Relaxed structures: MgYPt2

The outermost plane of Mg on both faces of a (110) film of MgYPt2 was replaced by Al, Cd or In. The film has 12 atoms in its cell. They relaxed, at the in-plane lattice that an earlier step gave it.

A (110) film of MgYPt2, about 7 Å thick, relaxed in PBEsol (our DFT code):
12
Lattice="6.049 0 0 0 4.8989 0 0 0 17.8958" pbc="T T F"
Y 0 2.449 6.41
Mg 3.025 2.449 6.644
Pt 1.636 0 6.664
Pt 4.413 0 6.664
Y 0 0 8.948
Mg 3.025 0 8.948
Pt 1.543 2.449 8.948
Pt 4.506 2.449 8.948
Pt 1.636 0 11.232
Pt 4.413 0 11.232
Mg 3.025 2.449 11.252
Y 0 2.449 11.486

A (110) film of MgYPt2, about 7 Å thick, relaxed in BEEF-vdW (VASP):
12
Lattice="6.049 0 0 0 4.8989 0 0 0 17.8958" pbc="T T F"
Y 0 2.449 6.315
Pt 1.621 0 6.582
Pt 4.428 0 6.582
Mg 3.025 2.449 6.61
Y 0 0 8.948
Mg 3.025 0 8.948
Pt 1.544 2.449 8.948
Pt 4.505 2.449 8.948
Pt 1.621 0 11.314
Pt 4.428 0 11.314
Mg 3.025 2.449 11.286
Y 0 2.449 11.581

A (110) film of MgYPt2, about 7 Å thick, with Al for the outermost Mg, relaxed in PBEsol (our DFT code):
12
Lattice="6.049 0 0 0 4.8989 0 0 0 18.0754" pbc="T T F"
Y 0 2.449 6.414
Pt 1.663 0 6.74
Pt 4.386 0 6.74
Al 3.025 2.449 6.919
Y 0 0 9.038
Mg 3.025 0 9.038
Pt 1.55 2.449 9.038
Pt 4.499 2.449 9.038
Al 3.025 2.449 11.157
Pt 1.663 0 11.335
Pt 4.386 0 11.335
Y 0 2.449 11.662

A (110) film of MgYPt2, about 7 Å thick, with Al for the outermost Mg, relaxed in BEEF-vdW (VASP):
12
Lattice="6.049 0 0 0 4.8989 0 0 0 18.0754" pbc="T T F"
Y 0 2.449 6.323
Pt 1.645 0 6.668
Pt 4.404 0 6.668
Al 3.025 2.449 6.867
Y 0 0 9.038
Mg 3.025 0 9.038
Pt 1.558 2.449 9.038
Pt 4.491 2.449 9.038
Al 3.025 2.449 11.209
Pt 1.645 0 11.407
Pt 4.404 0 11.407
Y 0 2.449 11.753

A (110) film of MgYPt2, about 7 Å thick, with Cd for the outermost Mg, relaxed in PBEsol (our DFT code):
12
Lattice="6.049 0 0 0 4.8989 0 0 0 18.0754" pbc="T T F"
Y 0 2.449 6.52
Cd 3.025 2.449 6.553
Pt 1.629 0 6.758
Pt 4.42 0 6.758
Y 0 0 9.038
Mg 3.025 0 9.038
Pt 1.547 2.449 9.038
Pt 4.502 2.449 9.038
Pt 1.629 0 11.318
Pt 4.42 0 11.318
Cd 3.025 2.449 11.522
Y 0 2.449 11.556

A (110) film of MgYPt2, about 7 Å thick, with Cd for the outermost Mg, relaxed in BEEF-vdW (VASP):
12
Lattice="6.049 0 0 0 4.8989 0 0 0 18.0754" pbc="T T F"
Cd 3.025 2.449 6.019
Y 0 2.449 6.546
Pt 1.619 0 6.681
Pt 4.43 0 6.681
Y 0 0 9.038
Mg 3.025 0 9.038
Pt 1.595 2.449 9.038
Pt 4.454 2.449 9.038
Pt 1.619 0 11.394
Pt 4.43 0 11.394
Y 0 2.449 11.529
Cd 3.025 2.449 12.057

A (110) film of MgYPt2, about 7 Å thick, with In for the outermost Mg, relaxed in PBEsol (our DFT code):
12
Lattice="6.049 0 0 0 4.8989 0 0 0 18.0754" pbc="T T F"
Y 0 2.449 6.475
In 3.025 2.449 6.559
Pt 1.623 0 6.725
Pt 4.427 0 6.725
Y 0 0 9.038
Mg 3.025 0 9.038
Pt 1.555 2.449 9.038
Pt 4.494 2.449 9.038
Pt 1.623 0 11.35
Pt 4.427 0 11.35
In 3.025 2.449 11.516
Y 0 2.449 11.601

A (110) film of MgYPt2, about 7 Å thick, with In for the outermost Mg, relaxed in BEEF-vdW (VASP):
12
Lattice="6.049 0 0 0 4.8989 0 0 0 18.0754" pbc="T T F"
In 3.025 2.449 6.333
Y 0 2.449 6.448
Pt 1.601 0 6.657
Pt 4.448 0 6.657
Y 0 0 9.038
Mg 3.025 0 9.038
Pt 1.575 2.449 9.038
Pt 4.474 2.449 9.038
Pt 1.601 0 11.418
Pt 4.448 0 11.418
Y 0 2.449 11.628
In 3.025 2.449 11.742
